Relaxed structures: Ba2Pt6GaGe

One point defect at a time was put into Ba2Pt6GaGe: Ge-on-Pt antisite; Pt interstitial. The perfect cell has 30 atoms. Its lattice was held, and the atoms relaxed.

A neutral Ge-on-Pt antisite in Ba2Pt6GaGe (R-3m), 30-atom cell, relaxed in r2SCAN:
30
Lattice="3.3662 5.8304 0 3.3662 -5.8304 0 0 0 -16.6978" pbc="T T T"
Ba 3.343 1.957 -15.993
Pt 3.3 -4.236 -14.719
Pt 1.29 -0.745 -14.715
Pt 5.318 -0.74 -14.719
Ge 3.293 -1.901 -13.929
Pt 1.947 2.763 -13.197
Pt 3.309 0.416 -13.121
Pt 4.661 2.757 -13.121
Ba 0.008 -0.005 -11.893
Ga 3.207 2.035 -11.179
Ba 3.402 -1.964 -10.467
Pt 2.169 1.077 -9.078
Ge 4.738 1.152 -9.08
Pt 3.518 3.413 -9.078
Ge 0.138 -0.08 -8.352
Pt 3.343 -3.581 -7.599
Pt 4.773 -1.104 -7.599
Pt 2.113 -1.22 -7.534
Ba 3.324 1.968 -6.128
Ga 3.429 -1.979 -5.565
Ba 0.001 -0.001 -4.868
Pt 2.024 -2.721 -3.56
Pt 3.368 -0.393 -3.56
Pt 4.722 -2.726 -3.549
Ge 3.371 1.941 -2.748
Pt 1.347 0.776 -2.014
Pt 5.388 0.776 -2.028
Pt 3.368 4.276 -2.014
Ba 3.346 -1.932 -0.696
Ga 6.698 0.02 -0.014

A neutral Ge-on-Pt antisite in Ba2Pt6GaGe (R-3m), 30-atom cell, relaxed in PBEsol:
30
Lattice="3.3526 5.8068 0 3.3526 -5.8068 0 0 0 -16.5143" pbc="T T T"
Ba 3.33 1.948 -15.831
Pt 3.28 -4.222 -14.538
Pt 1.274 -0.736 -14.528
Pt 5.296 -0.729 -14.538
Ge 3.276 -1.891 -13.775
Pt 1.943 2.75 -13.078
Pt 3.292 0.424 -12.995
Pt 4.631 2.744 -12.995
Ba 0.007 -0.004 -11.752
Ga 3.183 2.033 -11.053
Ba 3.38 -1.952 -10.367
Pt 2.158 1.078 -8.965
Ge 4.718 1.148 -8.967
Pt 3.498 3.398 -8.965
Ge 0.137 -0.079 -8.248
Pt 3.348 -3.561 -7.533
Pt 2.116 -1.222 -7.476
Pt 4.758 -1.119 -7.533
Ba 3.309 1.961 -6.049
Ga 3.42 -1.974 -5.507
Ba 0.003 -0.002 -4.816
Pt 2.023 -2.708 -3.506
Pt 4.7 -2.714 -3.49
Pt 3.357 -0.398 -3.506
Ge 3.36 1.931 -2.72
Pt 1.34 0.768 -2.006
Pt 5.373 0.769 -2.023
Pt 3.358 4.262 -2.006
Ba 3.333 -1.924 -0.679
Ga 6.67 0.02 -0.012

A neutral Pt interstitial in Ba2Pt6GaGe (R-3m), 30-atom cell, relaxed in r2SCAN:
31
Lattice="3.3662 5.8304 0 3.3662 -5.8304 0 0 0 -16.6978" pbc="T T T"
Ba 3.825 2.135 -15.807
Pt 1.647 -0.696 -14.894
Pt 3.527 -4.26 -14.629
Pt 5.586 -0.776 -14.56
Ge 3.487 -1.895 -13.866
Pt 2.153 2.737 -13.108
Pt 3.541 0.42 -13.035
Pt 4.867 2.82 -12.969
Ba 0.164 0.013 -11.835
Ga 3.392 1.953 -11.059
Ba 3.395 -1.95 -10.4
Pt 1.933 1.151 -9.084
Pt 4.602 1.135 -9.015
Pt 3.279 3.456 -9.036
Ge 6.636 -0.021 -8.435
Pt 1.912 -1.193 -7.57
Pt 3.25 -3.534 -7.524
Pt 4.6 -1.213 -7.545
Ba 3.154 1.848 -6.127
Ga 3.158 -1.957 -5.506
Ba 6.485 -0.164 -5.178
Pt 4.789 -2.24 -3.584
Pt 2.046 -3.015 -3.45
Pt 2.853 -0.404 -3.51
Pt 0.716 1.155 -2.783
Ge 3.18 1.964 -2.618
Pt 3.595 4.349 -2.072
Pt 5.013 0.469 -1.893
Pt 2.22 0.175 -0.791
Ba 3.822 -2.358 -0.548
Ga 6.581 -0.031 -0.004

A neutral Pt interstitial in Ba2Pt6GaGe (R-3m), 30-atom cell, relaxed in PBEsol:
31
Lattice="3.3526 5.8068 0 3.3526 -5.8068 0 0 0 -16.5143" pbc="T T T"
Ba 3.82 2.16 -15.655
Pt 1.624 -0.69 -14.713
Pt 3.52 -4.232 -14.472
Pt 5.574 -0.756 -14.393
Ge 3.485 -1.879 -13.714
Pt 2.159 2.732 -12.982
Pt 3.532 0.436 -12.933
Pt 4.851 2.81 -12.857
Ba 0.183 0.02 -11.708
Ga 3.39 1.94 -10.942
Ba 3.391 -1.948 -10.282
Pt 1.933 1.136 -8.972
Pt 4.581 1.115 -8.896
Pt 3.272 3.421 -8.914
Ge 6.614 -0.038 -8.354
Pt 1.918 -1.202 -7.493
Pt 4.59 -1.228 -7.456
Pt 3.244 -3.533 -7.449
Ba 3.142 1.815 -6.041
Ga 3.151 -1.972 -5.429
Ba 6.471 -0.183 -5.145
Pt 4.775 -2.173 -3.494
Pt 2.026 -3.035 -3.398
Pt 2.767 -0.436 -3.433
Pt 0.698 1.177 -2.765
Ge 3.138 1.964 -2.558
Pt 3.629 4.353 -2.067
Pt 4.967 0.411 -1.952
Pt 2.202 0.216 -0.749
Ba 3.792 -2.329 -0.527
Ga 6.523 -0.001 -0.029
